Crystal record: Te2MoO9 (Cmmm)

This crystal was built from W2MoO9 (Cmmm; itself made from WO3 by substitution) by replacing W by Te.

How was it computed?
Structure relaxed by PBE in the program VASP. Also run on that structure: the hybrid HSE06@PBE (GPAW). Relaxed separately: the machine-learned potential PET-OMAD-S.

Computing times, on virtual CPUs of a shared server
Method | k-points | One run
PBE (VASP) | 5×5×8 | not given
HSE06@PBE (GPAW) | 3×3×5 | 6.3 min on 4 CPUs
PET-OMAD-S | n/a | under 1 s on 1 CPU
One run is the wall time to compute the 12-atom cell from scratch, at fixed geometry with those k-points, plus any analysis of its bands, orbitals and charges, which differs between methods.

A machine-learned potential finds that this structure, once disturbed, distorts and gains at least 49 meV per atom. The HSE06@PBE k-mesh misses a band edge, which was reached by a step of 0.10 eV along the PBE bands. Spin-orbit coupling is left out of the properties listed below, though the crystal holds Te.

Where are the atoms?
data_Te2MoO9
_symmetry_space_group_name_H-M 'Cmmm'
_symmetry_Int_Tables_number 65
_cell_length_a 7.319
_cell_length_b 12.828
_cell_length_c 3.823
_cell_angle_alpha 90
_cell_angle_beta 90
_cell_angle_gamma 90
loop_
_atom_site_label
_atom_site_fract_x
_atom_site_fract_y
_atom_site_fract_z
O1 0 0.1977 0
O2 0.3156 0.1047 0
O3 0.25 0.25 0.5
O4 0 0.5 0.5
Mo1 0 0.5 0
Te1 0.25 0.25 0

Te has 6 O at 1.91 to 1.95 Å; Mo has 6 O at 1.90 to 1.91 Å.

What does the calculation predict?
Property | Method and value
Band gap (eV) | PBE gives 0.21, HSE06@PBE gives 1.48
Formation energy (eV/atom) | PBE gives −1.131
Volume per atom (Å³) | PBE gives 14.96, PET-OMAD-S gives 15.40
Bulk modulus (GPa) | PET-OMAD-S gives 130

What is known of its stability?
At 0 K, PET-OMAD-S finds it unstable, with imaginary vibration at the zone centre (down to 416i cm⁻¹).